Relaxed structures: Si2GeSn

One point defect at a time was put into Si2GeSn: Si vacancy (next to 4 Si); Sn vacancy. The perfect cell has 32 atoms. Its lattice was held, and the atoms relaxed.

Si2GeSn (P-6m2), relaxed in PBEsol:
{"group": "P-6m2", "cell": {"a": 4.052, "c": 13.45}, "sites": [["Ge", "2h", "1/3", "2/3", 0.4098], ["Si", "2g", 0, 0, 0.0884], ["Si", "2i", "2/3", "1/3", 0.1385], ["Sn", "2i", "2/3", "1/3", 0.3312]]}

A neutral Si vacancy (next to 4 Si) in Si2GeSn (P-6m2), 32-atom cell, relaxed in PBEsol:
31
Lattice="8.1036 0 0 -4.0518 7.0179 0 0 0 13.45" pbc="T T T"
Si 4.052 2.447 1.242
Si -2.063 5.995 1.16
Si 2.063 5.995 1.16
Si 0 0.374 1.449
Si -2.027 3.676 1.798
Si 2.028 3.676 1.798
Si 4.052 0.097 1.884
Sn 0 0.182 4.17
Sn -2.072 3.601 4.377
Sn 2.073 3.601 4.377
Sn 4.052 -0.001 4.484
Ge 2.009 1.242 5.45
Ge 6.096 1.242 5.45
Ge 0 4.65 5.53
Ge 4.052 4.863 5.494
Ge 1.996 1.156 7.887
Ge 6.108 1.156 7.887
Ge 0 4.63 7.965
Ge 4.052 4.602 7.977
Sn 0 7.015 8.936
Sn 4.052 6.969 8.992
Sn 1.992 3.44 9.11
Sn 6.112 3.44 9.11
Si 0 6.906 11.537
Si 4.052 6.81 11.575
Si 1.942 3.286 11.761
Si 6.162 3.286 11.761
Si 4.052 2.214 12.325
Si -1.992 5.691 12.251
Si 1.992 5.691 12.251
Si 0 1.966 12.713

A neutral Sn vacancy in Si2GeSn (P-6m2), 32-atom cell, relaxed in PBEsol:
{"group": "P3m1", "cell": {"a": 8.104, "c": 13.45}, "sites": [["Ge", "1b", "1/3", "2/3", 0.404], ["Ge", "1b", "1/3", "2/3", 0.5847], ["Ge", "3d", 0.2406, 0.1203, 0.3929], ["Ge", "3d", 0.3244, 0.1622, 0.5765], ["Si", "1a", 0, 0, 0.1603], ["Si", "1a", 0, 0, 0.8651], ["Si", "1c", "2/3", "1/3", 0.091], ["Si", "1c", "2/3", "1/3", 0.9128], ["Si", "3d", 0, 0.5, 0.1453], ["Si", "3d", 0.164, 0.3281, 0.0965], ["Si", "3d", 0.1664, 0.3329, 0.9163], ["Si", "3d", 0.5001, 0.0002, 0.8603], ["Sn", "1a", 0, 0, 0.6733], ["Sn", "3d", 0.5032, 0.0064, 0.6645], ["Sn", "3d", 0.5119, 0.0238, 0.3402]]}
